Computed properties of Ca6PAsCl6 (P4/mmm)

The starting structure is that of Ca3PCl3 (Pm-3m), with half of the P replaced by As in one ordered arrangement.

We optimised the atoms and lattice with plane-wave PBE in VASP, keeping the symmetry. We then ran the hybrid HSE06@PBE (GPAW) and r2SCAN (VASP) on the result. For comparison we relaxed it with the machine-learned potential PET-OMAD-S.

Computing times, on virtual CPUs of a shared server
Method | k-points | One run
PBE (VASP) | 5×5×2 | not given
r2SCAN (VASP) | 5×5×2 | not given
HSE06@PBE (GPAW) | 3×3×1 | 69 s on 4 CPUs
PET-OMAD-S | n/a | under 1 s on 1 CPU
One run is the wall time to compute the 14-atom cell from scratch, at fixed geometry with those k-points, plus any analysis of its bands, orbitals and charges, which differs between methods.

The formation energy's elemental references include orthorhombic P.

The crystal is tetragonal (P4/mmm). Its primitive cell in POSCAR format:
Ca6PAsCl6
1.0
5.7482 0 0
0 5.7482 0
0 0 11.4935
P Cl Ca As
1 6 6 1
Direct
0 0 0.5
0.5 0 0.2513
0.5 0.5 0
0 0.5 0.2513
0.5 0 0.7487
0.5 0.5 0.5
0 0.5 0.7487
0.5 0 0
0 0.5 0
0 0 0.2537
0.5 0 0.5
0 0.5 0.5
0 0 0.7463
0 0 0

Band gap (eV): PBE gives 1.83, HSE06@PBE gives 2.93, r2SCAN gives 2.19
Formation energy (eV/atom): PBE gives −2.031, PET-OMAD-S gives −2.058
Volume per atom (Å³): PBE gives 27.13, PET-OMAD-S gives 25.81
Mean static permittivity: PBE gives 10.9
Bulk modulus (GPa): PBE gives 39, PET-OMAD-S gives 43
Harmonic-mean electron mass (m_e): PBE gives 0.465
Harmonic-mean hole mass (m_e): PBE gives 0.44
Long-wavelength refractive index: PBE gives 2.10
Shear modulus (GPa): PBE gives 26, PET-OMAD-S gives 29
Debye temperature from elasticity (K): PBE gives 358, PET-OMAD-S gives 372
Highest TO phonon at Γ (cm⁻¹): PBE gives 279, PET-OMAD-S gives 290

In PBE the gap is direct; the valence edge is mainly As p and P p; the conduction edge is mainly Ca d.

At 0 K, PBE finds no imaginary vibration at the zone centre.